Trigonal TiTa2C2Si from first principles

TiTa2C2Si was built from ZrTa2C2Si (P-3m1; itself made from TaC by substitution) by replacing Zr by Ti.

How was it computed?
Structure relaxed by PBEsol in the program VASP. Relaxed separately: the machine-learned potential MACE-MPA-0.

Computing times, on virtual CPUs of a shared server
Method | k-points | Work | Runs | Total CPU time
PBEsol (VASP) | 14×14×4 | 5 cells of 6 atoms, relaxed | 32 | 27 min
MACE-MPA-0 | n/a | 5 cells of 6 atoms, relaxed, some with phonons and elastic constants | 126 | 1 min
This crystal was computed as one of a series. A total includes any relaxation, mostly from another method's geometry, and further runs for band edges, spin states, other properties or references, whose cells and meshes can differ.

A machine-learned potential finds that this structure, once disturbed, distorts and gains at least 68 meV per atom. The density of states is a broadened average over interpolated bands, and can be 20% or more from the value at the Fermi level itself. The formation energy's elemental references include diamond-cubic C.

Where are the atoms?
The crystal is trigonal (P-3m1). Its primitive cell in JSON:
{"lattice_angstrom": [[3.072, 0.0, 0.0], [-1.536, 2.6605, 0.0], [0.0, 0.0, 9.1571]], "species": ["C", "C", "Si", "Ti", "Ta", "Ta"], "fractional": [[0.6667, 0.3333, 0.1376], [0.3333, 0.6667, 0.8624], [0.0, 0.0, 0.5], [0.0, 0.0, 0.0], [0.6667, 0.3333, 0.7324], [0.3333, 0.6667, 0.2676]]}

What does the calculation predict?
Property | Method and value
Formation energy (eV/atom) | PBEsol gives −0.633, MACE-MPA-0 gives −0.588
Volume per atom (Å³) | PBEsol gives 12.47, MACE-MPA-0 gives 12.71
Bulk modulus (GPa) | MACE-MPA-0 gives 185
Density of states at E_F (states/eV per atom) | PBEsol gives 0.60

It has no band gap in PBEsol, and the states at the Fermi level are mainly Ta d.

What is known of its stability?
At 0 K, MACE-MPA-0 finds it unstable, with imaginary vibration in a supercell of 24 atoms (down to 185i cm⁻¹).